Hg7S4Se3 (R3m)

This crystal was modelled from Zn7S4Se3 (R3m; itself made from ZnS by substitution) by replacing Zn by Hg.

How was it computed?
Structure relaxed by PBEsol in the program VASP. Relaxed separately: the machine-learned potential PET-MAD-S 1.6+D3(BJ).

Computing times, on virtual CPUs of a shared server
Method | k-points | One run
PBEsol (VASP) | 7×7×7 | 2.6 min on 8 CPUs
TPSS (VASP) | 7×7×7 | 20 min on 16 CPUs
PET-MAD-S 1.6+D3(BJ) | n/a | under 1 s on 1 CPU
One run is the wall time to compute the 14-atom cell from scratch, at fixed geometry with those k-points, plus any analysis of its bands, orbitals and charges, which differs between methods.

The formation energy's elemental references include the S8 molecule.

Where are the atoms?
data_Hg7S4Se3
_symmetry_space_group_name_H-M 'R3m'
_symmetry_Int_Tables_number 160
_cell_length_a 4.239
_cell_length_b 4.239
_cell_length_c 72.856
_cell_angle_alpha 90
_cell_angle_beta 90
_cell_angle_gamma 120
loop_
_atom_site_label
_atom_site_fract_x
_atom_site_fract_y
_atom_site_fract_z
S1 0 0 0.966
S2 0 0 0.1537
S3 0 0 0.058
S4 0 0 0.6786
Hg1 0 0 0.0012
Hg2 0 0 0.2886
Hg3 0 0 0.5719
Hg4 0 0 0.1887
Hg5 0 0 0.4762
Hg6 0 0 0.0929
Hg7 0 0 0.7138
Se1 0 0 0.252
Se2 0 0 0.5355
Se3 0 0 0.4396

What is known of its stability?
At 0 K, PET-MAD-S 1.6+D3(BJ) finds no imaginary vibration in a supercell of 56 atoms.

What does the calculation predict?
Method | Formation energy (eV/atom) | Volume per atom (Å³) | Bulk modulus (GPa)
PBEsol | −0.176 | 26.99 | n/a
PET-MAD-S 1.6+D3(BJ) | −0.251 | 27.21 | 52

It has no band gap in PBEsol.